Relaxed structures: ZnAl2O4

In ZnAl2O4, one Al atom in 8 was replaced by Co, Sn or Pb. All runs used one cell of 28 atoms, in which the atoms and the lattice relaxed.

ZnAl2O4 (I41/amd), relaxed in PBE (VASP):
{"group": "I4_1/amd", "origin": 2, "cell": {"a": 5.783, "c": 8.176}, "sites": [["Al", "8c", 0, 0, 0], ["O", "16h", 0, 0.0289, 0.7644], ["Zn", "4b", 0, 0.25, 0.375]]}

Co substituting for Al in ZnAl2O4 (I41/amd), 1 in 8, relaxed in PBE (VASP):
{"group": "P2/m", "cell": {"a": 5.783, "b": 5.778, "c": 8.173, "beta": 90.08}, "sites": [["Al", "1b", 0, 0.5, 0], ["Al", "1c", 0, 0, 0.5], ["Al", "1g", 0.5, 0, 0.5], ["Al", "4o", 0.25, 0.2503, 0.2497], ["Co", "1e", 0.5, 0.5, 0], ["O", "2m", 0.0283, 0, 0.264], ["O", "2m", 0.4704, 0, 0.2647], ["O", "2n", 0.0285, 0.5, 0.2357], ["O", "2n", 0.4689, 0.5, 0.2376], ["O", "4o", 0.247, 0.2776, 0.0154], ["O", "4o", 0.2501, 0.2212, 0.4857], ["Zn", "2m", 0.2531, 0, 0.8741], ["Zn", "2n", 0.249, 0.5, 0.626]]}

Sn substituting for Al in ZnAl2O4 (I41/amd), 1 in 8, relaxed in PBE (VASP):
{"group": "P2/m", "cell": {"a": 5.941, "b": 5.841, "c": 8.314, "beta": 91.44}, "sites": [["Al", "1b", 0, 0.5, 0], ["Al", "1c", 0, 0, 0.5], ["Al", "1g", 0.5, 0, 0.5], ["Al", "4o", 0.2368, 0.2478, 0.2584], ["O", "2m", 0.0227, 0, 0.2714], ["O", "2m", 0.4639, 0, 0.2664], ["O", "2n", 0.0194, 0.5, 0.237], ["O", "2n", 0.4497, 0.5, 0.2616], ["O", "4o", 0.2236, 0.2631, 0.0236], ["O", "4o", 0.2475, 0.2171, 0.4882], ["Sn", "1e", 0.5, 0.5, 0], ["Zn", "2m", 0.2533, 0, 0.869], ["Zn", "2n", 0.2514, 0.5, 0.6206]]}

Pb substituting for Al in ZnAl2O4 (I41/amd), 1 in 8, spin-polarized, relaxed in PBE (VASP):
{"group": "P2/m", "cell": {"a": 5.982, "b": 5.853, "c": 8.333, "beta": 91.95}, "sites": [["Al", "1b", 0, 0.5, 0], ["Al", "1c", 0, 0, 0.5], ["Al", "1g", 0.5, 0, 0.5], ["Al", "4o", 0.2333, 0.2479, 0.2601], ["O", "2m", 0.0208, 0, 0.2731], ["O", "2m", 0.4633, 0, 0.2664], ["O", "2n", 0.0139, 0.5, 0.2374], ["O", "2n", 0.441, 0.5, 0.273], ["O", "4o", 0.2128, 0.2559, 0.0273], ["O", "4o", 0.2465, 0.2155, 0.4891], ["Pb", "1e", 0.5, 0.5, 0], ["Zn", "2m", 0.2517, 0, 0.8694], ["Zn", "2n", 0.2545, 0.5, 0.6186]]}
